Relaxed structures: SiC

The crystal structure of SiC was changed from R-3m to rocksalt or wurtzite. The composition was held, and the atoms and the lattice relaxed within each structure's symmetry.

SiC (R-3m), relaxed in PBE+D4 (CP2K):
{"group": "R-3m", "cell": {"a": 3.076, "c": 15.898}, "sites": [["C", "6c", 0, 0, 0.0508], ["Si", "6c", 0, 0, 0.4259]]}
